Relaxed structures: Ba2ZnGe2O7

One point defect at a time was put into Ba2ZnGe2O7: O vacancy (next to 1 Ge); Ba vacancy; Ge interstitial. The perfect cell has 24 atoms. Its lattice was held, and the atoms relaxed.

Ba2ZnGe2O7 (P-421m), relaxed in PBEsol (Quantum ESPRESSO):
{"group": "P-42_1m", "cell": {"a": 8.347, "c": 5.552}, "sites": [["Ba", "4e", 0.165, 0.335, 0.5078], ["Ge", "4e", 0.1417, 0.6417, 0.0384], ["O", "2c", 0, 0.5, 0.162], ["O", "4e", 0.1382, 0.6382, 0.7267], ["O", "8f", 0.0798, 0.8179, 0.1899], ["Zn", "2a", 0, 0, 0]]}

A neutral O vacancy (next to 1 Ge) in Ba2ZnGe2O7 (P-421m), 24-atom cell, relaxed in r2SCAN (VASP):
23
Lattice="0 0 5.5725 8.3725 0 0 0 8.3725 0" pbc="T T T"
Ge 3.001 1.178 0.235
Ge 5.364 7.187 0.235
O 4.236 0.049 0.912
O 1.534 0.61 1.036
O 3.459 2.685 1.031
O 4.796 5.72 1.036
O 6.871 7.645 1.031
O 7.269 3.083 1.53
Ba 5.601 1.415 2.841
Ba 1.387 2.735 2.825
Ba 6.921 5.573 2.825
Ba 2.819 7.005 2.851
O 3.041 1.127 4.075
O 5.313 7.228 4.075
O 2.63 4.839 4.39
O 0.653 6.816 4.39
O 7.708 1.537 4.556
O 5.723 3.522 4.556
O 0.015 4.201 4.666
Ge 7.227 3.04 5.367
Zn 4.124 4.202 5.496
Ge 1.23 5.417 5.46
Zn 0.015 8.311 5.496

A neutral O vacancy (next to 1 Ge) in Ba2ZnGe2O7 (P-421m), 24-atom cell, relaxed in PBEsol (Quantum ESPRESSO):
23
Lattice="0 0 5.5524 8.347 0 0 0 8.347 0" pbc="T T T"
Ge 2.991 1.179 0.234
Ge 5.352 7.165 0.234
O 4.238 0.064 0.93
O 1.53 0.597 1.047
O 3.435 2.691 1.036
O 4.77 5.704 1.047
O 6.864 7.609 1.036
O 7.251 3.078 1.54
Ba 5.585 1.411 2.842
Ba 1.381 2.723 2.817
Ba 6.897 5.554 2.817
Ba 2.812 6.985 2.832
O 3.035 1.117 4.05
O 5.291 7.209 4.05
O 2.626 4.821 4.353
O 0.647 6.799 4.353
O 7.685 1.523 4.534
O 5.696 3.511 4.534
O 0.013 4.187 4.632
Ge 7.202 3.028 5.353
Ge 1.231 5.404 5.435
Zn 4.105 4.198 5.478
Zn 0.025 8.278 5.478

A neutral Ba vacancy in Ba2ZnGe2O7 (P-421m), 24-atom cell, spin-polarized, relaxed in r2SCAN (VASP):
23
Lattice="0 0 5.5725 8.3725 0 0 0 8.3725 0" pbc="T T T"
Zn 8.305 0.04 0.023
Zn 4.227 4.118 0.023
Ge 3.033 1.163 0.128
Ge 5.349 7.219 0.128
O 1.41 0.97 0.78
O 5.156 5.597 0.78
O 4.039 8.225 0.787
O 3.631 2.589 1.035
O 6.775 7.817 1.035
O 7.175 2.989 1.547
O 1.024 5.21 1.621
Ba 5.463 1.277 2.79
Ba 1.386 2.809 2.759
Ba 6.995 5.573 2.759
O 3.149 1.417 4.015
O 5.603 7.335 4.015
O 7.644 1.523 4.555
O 5.709 3.457 4.555
O 8.369 4.183 4.708
O 2.653 4.769 4.767
O 0.583 6.839 4.767
Ge 7.198 3.012 5.401
Ge 1.162 5.349 5.489

A neutral Ba vacancy in Ba2ZnGe2O7 (P-421m), 24-atom cell, spin-polarized, relaxed in PBEsol (Quantum ESPRESSO):
23
Lattice="0 0 5.5524 8.347 0 0 0 8.347 0" pbc="T T T"
Zn 8.279 0.034 0.02
Zn 4.207 4.105 0.02
Ge 3.024 1.161 0.143
Ge 5.334 7.198 0.143
O 1.394 0.985 0.789
O 5.158 5.567 0.789
O 4.007 8.18 0.822
O 3.632 2.58 1.06
O 6.754 7.806 1.06
O 7.165 2.992 1.553
O 1.016 5.189 1.607
Ba 5.455 1.282 2.781
Ba 1.396 2.812 2.751
Ba 6.985 5.569 2.751
O 3.148 1.405 4.003
O 5.579 7.322 4.003
O 7.618 1.512 4.523
O 5.686 3.445 4.523
O 8.339 4.165 4.658
O 2.641 4.739 4.716
O 0.566 6.814 4.716
Ge 7.174 3.001 5.381
Ge 1.159 5.332 5.448

A neutral Ge interstitial in Ba2ZnGe2O7 (P-421m), 24-atom cell, relaxed in r2SCAN (VASP):
25
Lattice="0 0 5.5725 8.3725 0 0 0 8.3725 0" pbc="T T T"
Ge 2.234 2.368 0.146
Zn 4.277 4.257 0.07
Ge 5.576 7.254 0.253
O 4.378 0.028 0.938
O 1.713 0.558 0.979
O 5.052 5.746 1.028
O 7.018 7.747 1.115
O 3.545 2.889 1.284
O 7.191 3.022 1.524
O 1.13 5.334 1.464
Ba 3.04 6.549 2.67
Ba 5.407 1.499 2.834
Ba 1.148 2.696 2.849
Ba 7.084 5.643 2.751
O 5.474 7.283 4.095
O 3.077 1.332 4.374
O 0.586 6.817 4.446
O 7.659 1.541 4.533
O 5.694 3.536 4.541
O 2.64 4.76 4.529
O 8.259 4.266 4.662
Ge 1.154 5.373 5.308
Ge 7.163 3.023 5.371
Ge 2.937 8.12 5.365
Zn 0.034 0.019 5.529

A neutral Ge interstitial in Ba2ZnGe2O7 (P-421m), 24-atom cell, relaxed in PBEsol (Quantum ESPRESSO):
25
Lattice="0 0 5.5524 8.347 0 0 0 8.347 0" pbc="T T T"
Ge 2.229 2.363 0.122
Zn 4.267 4.245 0.075
Ge 5.546 7.231 0.256
O 4.359 0.041 0.955
O 1.686 0.556 0.997
O 5.021 5.726 1.053
O 6.999 7.717 1.112
O 3.542 2.867 1.275
O 7.175 3.017 1.531
O 1.134 5.305 1.471
Ba 7.06 5.627 2.744
Ba 3.019 6.565 2.671
Ba 5.394 1.496 2.836
Ba 1.158 2.697 2.826
O 5.431 7.258 4.074
O 3.051 1.284 4.326
O 0.601 6.807 4.414
O 7.639 1.537 4.499
O 5.684 3.54 4.516
O 2.647 4.731 4.495
O 8.249 4.259 4.629
Ge 1.172 5.364 5.292
Ge 7.151 3.018 5.355
Ge 2.908 8.07 5.367
Zn 0.032 0.026 5.504
